Relaxed structures: SnGeSe4

In SnGeSe4, a fraction x of the Se atoms was replaced by Te. Every composition used one cell of 12 atoms with 8 of these sites, and the atoms and the lattice relaxed.

SnGeSe4 (P-42c), relaxed in HISS:
{"group": "P-42c", "cell": {"a": 5.931, "c": 9.895}, "sites": [["Ge", "2b", 0, 0.5, 0.75], ["Se", "8n", 0.2513, 0.2761, 0.6251], ["Sn", "2e", 0, 0, 0]]}

Sn2Ge2Te3Se5 (P1), relaxed in HISS:
12
Lattice="6.1141 -0.0388 0.0454 -0.0387 6.1617 -0.0138 0.0789 -0.0239 10.1719" pbc="T T T"
Sn 6.051 -0.031 0.053
Te 1.719 1.656 1.272
Se 4.378 4.625 1.279
Ge 3.088 6.123 2.555
Se 1.695 4.644 3.748
Se 4.514 1.397 3.817
Sn 0.033 6.122 5.004
Te 1.727 1.69 6.356
Te 4.467 4.37 6.375
Ge 6.137 3.002 7.758
Se 4.67 1.617 8.975
Se 1.445 4.453 8.958

Sn2Ge2Te5Se3 (P1), relaxed in r2SCAN (doubtful: it relaxed to a cell whose proportions differ from the given one's by over 8%):
12
Lattice="6.3436 -0.0327 -0.0497 -0.0333 6.2743 -0.001 -0.0903 -0.0002 10.4091" pbc="T T T"
Te 1.81 1.712 1.212
Te 4.561 4.583 1.191
Ge 3.21 0.01 2.579
Se 4.591 1.491 3.843
Te 1.678 4.641 3.917
Sn 6.212 -0.025 5.16
Te 4.498 4.473 6.486
Te 1.59 1.716 6.563
Ge 6.245 3.127 7.848
Se 4.78 1.703 9.079
Se 1.386 4.569 9.112
Sn -0.064 0.019 10.342

Sn2Ge2Te5Se3 (P1), relaxed in HISS (doubtful: it relaxed to a cell whose proportions differ from the given one's by over 8%):
12
Lattice="6.2641 -0.0431 -0.0508 -0.0435 6.2003 -0.0032 -0.09 -0.005 10.4364" pbc="T T T"
Te 1.795 1.678 1.215
Te 4.498 4.529 1.196
Ge 3.171 0.001 2.588
Se 4.531 1.452 3.865
Te 1.63 4.588 3.906
Sn 6.137 -0.039 5.177
Te 4.439 4.406 6.505
Te 1.562 1.702 6.575
Ge 6.158 3.074 7.868
Se 4.723 1.66 9.101
Se 1.354 4.523 9.127
Sn -0.062 0.014 10.369

Sn2Ge2Te7Se (P1), relaxed in HISS (doubtful: it relaxed to a cell whose proportions differ from the given one's by over 8%):
12
Lattice="6.3785 -0.0289 0.012 -0.0289 6.3229 0.0438 0.0214 0.0775 10.6734" pbc="T T T"
Te 1.798 1.697 1.26
Te 4.601 4.719 1.32
Ge 3.169 0.015 2.646
Te 4.623 1.628 4.033
Te 1.708 4.695 4.058
Sn 6.335 6.299 5.422
Te 1.631 1.762 6.701
Te 4.681 4.555 6.764
Ge 6.358 3.135 8.099
Se 4.908 1.769 9.372
Te 1.608 4.658 9.398
Sn 0.02 0.16 10.624

SnGeTe4 (P-42c), relaxed in HISS (doubtful: it relaxed to a cell whose proportions differ from the given one's by over 8%):
{"group": "P-42c", "cell": {"a": 6.393, "c": 10.803}, "sites": [["Ge", "2b", 0, 0.5, 0.75], ["Sn", "2e", 0, 0, 0], ["Te", "8n", 0.2567, 0.2754, 0.6232]]}
